Sc3CuNi2 (P4/mmm)

This crystal was built from Sc3PdNi2 (P4/mmm) by replacing Pd by Cu.

r2SCAN: meta-GGA DFT, gave the structure
HSE06: hybrid DFT, relaxed for itself

Computing times, on virtual CPUs of a shared AMD EPYC server
Method | k-points | One run
r2SCAN | 12×12×4 | 33 s on 1 CPU
r2SCAN+rVV10 | 12×12×4 | 71 s on 1 CPU
HSE06 | 10×10×3 | 41 s on 4 CPUs
One run is the wall time to compute the 6-atom cell from scratch, at fixed geometry with those k-points, plus any analysis of its bands, orbitals and charges, which differs between methods.

The properties listed below are for a state with no moment on Ni. The plasma energy is the unscreened one, from the bands' slopes on the Fermi surface, which was sampled on a fine grid of its own, and not on the k-mesh. It is not the plasmon's energy, which is shifted by transitions between bands. Among metals that have been measured, Drude fits to optical data mostly come within 10% of such values for simple and noble metals. They are up to about 40% lower for transition metals and their compounds, and lower still for strongly correlated ones. The mean over directions is a root mean square. The resistivity is only the part that phonons cause in a perfect, ordered crystal, by the Boltzmann equation with harmonic phonons and no thermal expansion. In tests, half of 74 compounds measured 1.1 to 2 times r2SCAN's value, or 1.2 to 2.1 times PBEsol's, in part from their defects. A quarter measured more, carbides often several times as much, and a few about a third less than was computed. The mean over directions is the inverse of the mean conductivity, and is near a polycrystal's value. HSE06 tends to make a metal's bands too wide and its moments too large, so a GGA is often nearer to measurement.

Tetragonal, P4/mmm (No. 123), with a = 3.172 Å, c = 9.564 Å
Sc 1a (0, 0, 0), 2g (0, 0, 0.325)
Ni 2h (1/2, 1/2, 0.162)
Cu 1d (1/2, 1/2, 1/2)

Method | Formation energy (eV/atom) | Volume per atom (Å³) | Resistivity from phonons at 300 K (mean over directions), in μΩ cm | Drude plasma energy (mean over directions), in eV
r2SCAN | −0.420 | 16.04 | 13.3 | 5.78
HSE06 | −0.432 | 16.26 | n/a | n/a

It has no band gap in r2SCAN, and the states at the Fermi level are mainly Sc d and Ni d. It has none in HSE06 either.

At 0 K, r2SCAN finds no imaginary vibration in a supercell of 192 atoms.